Relaxed structures: V2Nb3Ta2C7

The amount of N in V2Nb3Ta2C7 was varied, by putting it in place of one C atom (site 5 of 7) in cells of 42 and 14 atoms. In each cell the atoms and the lattice relaxed.

V2Nb3Ta2C7 (R3m), relaxed in PBEsol:
{"group": "R3m", "cell": {"a": 3.096, "c": 52.486}, "sites": [["C", "3a", 0, 0, 0.0741], ["C", "3a", 0, 0, 0.2161], ["C", "3a", 0, 0, 0.3579], ["C", "3a", 0, 0, 0.4997], ["C", "3a", 0, 0, 0.6421], ["C", "3a", 0, 0, 0.7843], ["C", "3a", 0, 0, 0.9259], ["Nb", "3a", 0, 0, 0.2838], ["Nb", "3a", 0, 0, 0.7164], ["Nb", "3a", 0, 0, 0.8584], ["Ta", "3a", 0, 0, 0.1416], ["Ta", "3a", 0, 0, 0], ["V", "3a", 0, 0, 0.429], ["V", "3a", 0, 0, 0.5707]]}

V2Nb3Ta2C7 (R3m), relaxed in HSE06:
{"group": "R3m", "cell": {"a": 3.096, "c": 52.541}, "sites": [["C", "3a", 0, 0, 0.0742], ["C", "3a", 0, 0, 0.2162], ["C", "3a", 0, 0, 0.358], ["C", "3a", 0, 0, 0.4997], ["C", "3a", 0, 0, 0.6421], ["C", "3a", 0, 0, 0.7842], ["C", "3a", 0, 0, 0.9259], ["Nb", "3a", 0, 0, 0.2838], ["Nb", "3a", 0, 0, 0.7165], ["Nb", "3a", 0, 0, 0.8585], ["Ta", "3a", 0, 0, 0.1415], ["Ta", "3a", 0, 0, 0.9999], ["V", "3a", 0, 0, 0.4289], ["V", "3a", 0, 0, 0.5706]]}

N substituting for C (site 5 of 7) in V2Nb3Ta2C7 (R3m), 4.76% N, relaxed in r2SCAN:
42
Lattice="-4.6716 2.6975 0.0003 4.6713 2.697 -0.0006 -1.5554 -0.898 -17.6629" pbc="T T T"
C -1.547 0.894 -16.384
C 1.549 0.895 -16.385
C 0.001 3.608 -16.385
Nb -1.556 2.696 -15.127
Nb 1.556 2.699 -15.128
Nb 0.001 0.001 -14.95
C -3.122 1.806 -13.728
C 0.002 1.787 -13.728
C 3.125 1.804 -13.729
V -1.718 0.994 -12.628
V 1.724 0.996 -12.625
V 0.001 3.41 -12.628
C -1.557 2.699 -11.44
C 1.559 2.696 -11.441
N 0.002 0.001 -11.31
Nb -3.099 1.785 -10.13
Nb -0.004 1.818 -10.131
Nb 3.1 1.79 -10.128
C -1.556 0.9 -8.805
C 1.559 0.9 -8.805
C 0.001 3.597 -8.805
Ta 0.001 0.001 -7.52
Ta -1.552 2.697 -7.495
Ta 1.559 2.702 -7.495
C -3.112 1.8 -6.24
C 0.003 1.8 -6.24
C 3.112 1.797 -6.241
V -1.553 0.896 -5.055
V 1.554 0.897 -5.063
V -0.001 3.601 -5.056
C 0 0 -3.925
C -1.557 2.697 -3.923
C 1.557 2.698 -3.924
Nb -3.115 1.798 -2.641
Nb 0 1.798 -2.641
Nb 3.113 1.797 -2.64
C -1.557 0.899 -1.296
C 1.557 0.899 -1.31
C 0 3.597 -1.297
Ta 0.016 0.009 -0.001
Ta -1.571 2.705 -0.005
Ta 1.557 2.681 -0.005

N substituting for C (site 5 of 7) in V2Nb3Ta2C7 (R3m), 4.76% N, relaxed in PBEsol:
42
Lattice="-4.6382 2.6789 0.0003 4.6373 2.6774 -0.0006 -1.5442 -0.8915 -17.5187" pbc="T T T"
Ta -1.539 -0.888 -17.516
C -1.54 0.891 -16.233
C 1.542 0.891 -16.233
C 0.001 3.577 -16.233
Nb 0 0 -14.875
Nb -1.544 2.677 -14.947
Nb 1.545 2.68 -14.947
C -3.095 1.79 -13.613
C 0.002 1.781 -13.613
C 3.096 1.788 -13.615
V -1.623 0.941 -12.497
V 1.629 0.94 -12.5
V 0.003 3.481 -12.497
N 0 0 -11.325
C -1.546 2.68 -11.349
C 1.547 2.678 -11.35
Nb -3.082 1.779 -10.061
Nb -0.001 1.798 -10.061
Nb 3.081 1.779 -10.06
C -1.547 0.894 -8.748
C 1.548 0.894 -8.747
C 0 3.569 -8.748
Ta 0.001 0.001 -7.459
Ta -1.544 2.678 -7.449
Ta 1.546 2.68 -7.449
C -3.091 1.787 -6.181
C 0.002 1.786 -6.182
C 3.091 1.785 -6.182
V -1.546 0.894 -5.022
V 1.545 0.892 -5.024
V 0.001 3.57 -5.022
C 0 0 -3.899
C -1.547 2.679 -3.899
C 1.546 2.677 -3.899
Nb -3.092 1.785 -2.612
Nb -0.001 1.786 -2.612
Nb 3.092 1.785 -2.612
C -1.546 0.893 -1.288
C 1.546 0.892 -1.293
C -0.001 3.571 -1.288
Ta -1.55 2.68 0
Ta 1.545 2.674 0

N substituting for C (site 5 of 7) in V2Nb3Ta2C7 (R3m), 4.76% N, relaxed in HSE06:
42
Lattice="-4.6472 2.6836 0.0005 4.6467 2.6828 -0.0009 -1.5463 -0.8928 -17.5542" pbc="T T T"
C -1.534 0.887 -16.279
C 1.538 0.888 -16.279
C 0.001 3.594 -16.279
Nb -1.547 2.682 -15.053
Nb 1.548 2.686 -15.053
Nb 0.001 0 -14.854
C -3.103 1.795 -13.634
C 0.002 1.781 -13.634
C 3.107 1.794 -13.635
V -1.739 1.006 -12.546
V 1.746 1.008 -12.543
V 0.001 3.358 -12.547
C -1.549 2.686 -11.375
C 1.551 2.682 -11.376
N 0.004 0.003 -11.215
Nb -3.077 1.771 -10.074
Nb -0.005 1.816 -10.074
Nb 3.079 1.778 -10.072
C -1.548 0.896 -8.753
C 1.552 0.896 -8.752
C 0.002 3.577 -8.753
Ta 0.001 0 -7.47
Ta -1.541 2.683 -7.433
Ta 1.552 2.69 -7.433
C -3.095 1.793 -6.186
C 0.005 1.79 -6.186
C 3.096 1.787 -6.187
V -1.541 0.89 -5.022
V 1.541 0.89 -5.037
V 0 3.587 -5.022
C -0.001 0 -3.909
C -1.549 2.683 -3.907
C 1.548 2.684 -3.908
Nb -3.098 1.79 -2.636
Nb 0 1.788 -2.636
Nb 3.095 1.787 -2.637
C -1.549 0.894 -1.301
C 1.549 0.894 -1.32
C -0.001 3.578 -1.301
Ta 0.018 0.011 -0.001
Ta -1.566 2.692 -0.003
Ta 1.548 2.664 -0.004

N substituting for C (site 5 of 7) in V2Nb3Ta2C7 (R3m), 14.3% N, relaxed in r2SCAN:
14
Lattice="3.1044 0 0 -1.5522 -2.6885 0 0 1.7923 -17.6708" pbc="T T T"
C 1.552 0.896 -16.377
Nb 0 0 -15.029
C 1.552 -0.896 -13.722
V 1.552 0.896 -12.677
N 0 0 -11.411
Nb 1.552 -0.896 -10.111
C 0 -1.792 -8.825
Ta 0 0 -7.548
C 1.552 -0.896 -6.253
V 0 -1.792 -5.054
C 0 0 -3.932
Nb 1.552 -0.896 -2.628
C 0 -1.792 -1.289
Ta 0 0 -0.006

N substituting for C (site 5 of 7) in V2Nb3Ta2C7 (R3m), 14.3% N, relaxed in PBEsol:
14
Lattice="3.0855 0 0 -1.5427 -2.6721 0 0 1.7814 -17.5318" pbc="T T T"
C 1.543 0.891 -16.237
Nb 0 0 -14.911
C 1.543 -0.891 -13.61
V 1.543 0.891 -12.544
N 0 0 -11.341
Nb 1.543 -0.891 -10.049
C 1.543 0.891 -8.764
Ta 0 0 -7.483
C 1.543 -0.891 -6.194
V 0 -1.781 -5.024
C 0 0 -3.906
Nb 1.543 -0.891 -2.607
C 0 -1.781 -1.287
Ta 0 0 -0.001

N substituting for C (site 5 of 7) in V2Nb3Ta2C7 (R3m), 14.3% N, relaxed in HSE06:
14
Lattice="3.086 0 0 -1.543 -2.6726 0 0 1.7817 -17.5569" pbc="T T T"
C 1.543 0.891 -16.258
Nb 0 0 -14.917
C 1.543 -0.891 -13.627
V 1.543 0.891 -12.59
N 0 0 -11.343
Nb 1.543 -0.891 -10.059
C 1.543 0.891 -8.78
Ta 0 0 -7.503
C 1.543 -0.891 -6.202
V 0 -1.782 -5.026
C 0 0 -3.912
Nb 1.543 -0.891 -2.613
C 0 -1.782 -1.289
Ta 0 0 -0.001
